Relaxed structures: WTi3O8

One point defect at a time was put into WTi3O8: O vacancy (site 1 of 6); O vacancy (site 4 of 6); F interstitial. The perfect cell has 24 atoms. Its lattice was held, and the atoms relaxed.

WTi3O8 (Pmm2), spin-polarized, relaxed in r2SCAN:
{"group": "Pmm2", "cell": {"a": 3.886, "b": 6.128, "c": 8.721}, "sites": [["O", "1a", 0, 0, 0.5912], ["O", "1b", 0, 0.5, 0.9165], ["O", "1c", 0.5, 0, 0.414], ["O", "1d", 0.5, 0.5, 0.0892], ["O", "2g", 0, 0.247, 0.2488], ["O", "2h", 0.5, 0.254, 0.7455], ["Ti", "1a", 0, 0, 0.3715], ["Ti", "1c", 0.5, 0, 0.6344], ["Ti", "1d", 0.5, 0.5, 0.856], ["W", "1b", 0, 0.5, 0.1385]]}

WTi3O8 (Pmm2), spin-polarized, relaxed in PBEsol (doubtful):
{"group": "Pmm2", "cell": {"a": 3.862, "b": 6.082, "c": 8.768}, "sites": [["O", "1a", 0, 0, 0.4136], ["O", "1b", 0, 0.5, 0.0873], ["O", "1c", 0.5, 0, 0.5911], ["O", "1d", 0.5, 0.5, 0.9168], ["O", "2g", 0, 0.2544, 0.7444], ["O", "2h", 0.5, 0.2498, 0.2516], ["Ti", "1a", 0, 0, 0.633], ["Ti", "1b", 0, 0.5, 0.8556], ["Ti", "1c", 0.5, 0, 0.373], ["W", "1d", 0.5, 0.5, 0.1375]]}

A neutral O vacancy (site 1 of 6) in WTi3O8 (Pmm2), 24-atom cell, spin-polarized, relaxed in r2SCAN:
{"group": "Fmm2", "cell": {"a": 7.773, "b": 12.256, "c": 17.442}, "sites": [["O", "4a", 0, 0, 0.9602], ["O", "8b", 0.25, 0.25, 0.2086], ["O", "8c", 0, 0.1264, 0.6318], ["O", "8c", 0, 0.1287, 0.118], ["O", "8c", 0, 0.2384, 0.794], ["O", "8d", 0.224, 0, 0.5357], ["O", "16e", 0.2163, 0.1259, 0.3767], ["Ti", "4a", 0, 0, 0.058], ["Ti", "4a", 0, 0, 0.5796], ["Ti", "8b", 0.25, 0.25, 0.3189], ["Ti", "8c", 0, 0.2459, 0.1819], ["W", "8d", 0.1621, 0, 0.4309]]}

A neutral O vacancy (site 1 of 6) in WTi3O8 (Pmm2), 24-atom cell, spin-polarized, relaxed in PBEsol:
{"group": "Fmm2", "cell": {"a": 7.725, "b": 12.163, "c": 17.536}, "sites": [["O", "4a", 0, 0, 0.9602], ["O", "8b", 0.25, 0.25, 0.2087], ["O", "8c", 0, 0.1266, 0.6313], ["O", "8c", 0, 0.1285, 0.118], ["O", "8c", 0, 0.2372, 0.7935], ["O", "8d", 0.2249, 0, 0.5356], ["O", "16e", 0.2148, 0.1264, 0.3771], ["Ti", "4a", 0, 0, 0.058], ["Ti", "4a", 0, 0, 0.5791], ["Ti", "8b", 0.25, 0.25, 0.3186], ["Ti", "8c", 0, 0.2458, 0.182], ["W", "8d", 0.1637, 0, 0.4314]]}

A neutral O vacancy (site 4 of 6) in WTi3O8 (Pmm2), 24-atom cell, spin-polarized, relaxed in r2SCAN:
{"group": "Fmm2", "cell": {"a": 7.773, "b": 12.256, "c": 17.442}, "sites": [["O", "4a", 0, 0, 0.7909], ["O", "8b", 0.25, 0.25, 0.0437], ["O", "8c", 0, 0.1241, 0.6234], ["O", "8c", 0, 0.1345, 0.1427], ["O", "8c", 0, 0.2365, 0.9572], ["O", "8d", 0.2474, 0, 0.6965], ["O", "16e", 0.2301, 0.126, 0.3714], ["Ti", "8b", 0.25, 0.25, 0.43], ["Ti", "8c", 0, 0.2448, 0.0692], ["Ti", "8d", 0.243, 0, 0.315], ["W", "4a", 0, 0, 0.1941], ["W", "4a", 0, 0, 0.6825]]}

A neutral O vacancy (site 4 of 6) in WTi3O8 (Pmm2), 24-atom cell, spin-polarized, relaxed in PBEsol:
{"group": "Fmm2", "cell": {"a": 7.725, "b": 12.163, "c": 17.536}, "sites": [["O", "4a", 0, 0, 0.7922], ["O", "8b", 0.25, 0.25, 0.0435], ["O", "8c", 0, 0.1252, 0.6251], ["O", "8c", 0, 0.1349, 0.1418], ["O", "8c", 0, 0.2368, 0.9571], ["O", "8d", 0.2483, 0, 0.6962], ["O", "16e", 0.2302, 0.1256, 0.3712], ["Ti", "8b", 0.25, 0.25, 0.4301], ["Ti", "8c", 0, 0.2453, 0.0688], ["Ti", "8d", 0.2437, 0, 0.3146], ["W", "4a", 0, 0, 0.193], ["W", "4a", 0, 0, 0.684]]}

A neutral F interstitial in WTi3O8 (Pmm2), 24-atom cell, spin-polarized, relaxed in r2SCAN:
25
Lattice="-6.1282 3.8865 0 6.1282 3.8865 0 0 -3.8865 -8.7209" pbc="T T T"
O -3.064 0 -8.049
O 3.064 0 -8.049
F 0 -1.943 -7.699
Ti -3.093 1.943 -7.441
Ti 3.093 1.943 -7.441
O -1.478 1.943 -6.697
O 1.478 1.943 -6.697
O -4.219 1.943 -6.101
O 4.219 1.943 -6.101
Ti 0 -1.943 -5.803
Ti 0 1.943 -5.647
O 0 -0.012 -5.286
O 0 3.899 -5.286
O 0 5.83 -3.75
O 0 1.943 -3.732
Ti 0 -0.047 -3.358
Ti 0 3.933 -3.358
O -4.598 3.847 -2.263
O 4.598 3.847 -2.263
O -1.53 3.926 -2.263
O 1.53 3.926 -2.263
W -3.064 3.886 -1.278
W 3.064 3.886 -1.278
O -3.001 1.943 -0.829
O 3.001 1.943 -0.829

A neutral F interstitial in WTi3O8 (Pmm2), 24-atom cell, spin-polarized, relaxed in PBEsol (doubtful):
25
Lattice="-6.0816 3.8623 0 6.0816 3.8623 0 0 -3.8623 -8.7679" pbc="T T T"
O -3.041 0 -8.095
O 3.041 0 -8.095
F 0 -1.931 -7.713
Ti -3.072 1.931 -7.474
Ti 3.072 1.931 -7.474
O -1.469 1.931 -6.723
O 1.469 1.931 -6.723
O -4.175 1.931 -6.126
O 4.174 1.931 -6.126
Ti 0 -1.931 -5.815
Ti 0 1.931 -5.655
O 0 -0.015 -5.302
O 0 3.877 -5.302
O 0 1.931 -3.73
O 0 5.793 -3.74
Ti 0 -0.042 -3.382
Ti 0 3.904 -3.382
O -1.544 -0.027 -2.301
O 1.544 -0.027 -2.301
O -1.544 3.89 -2.301
O 1.544 3.89 -2.301
W -3.041 3.862 -1.261
W 3.041 3.862 -1.261
O -2.999 1.931 -0.895
O 2.999 1.931 -0.896
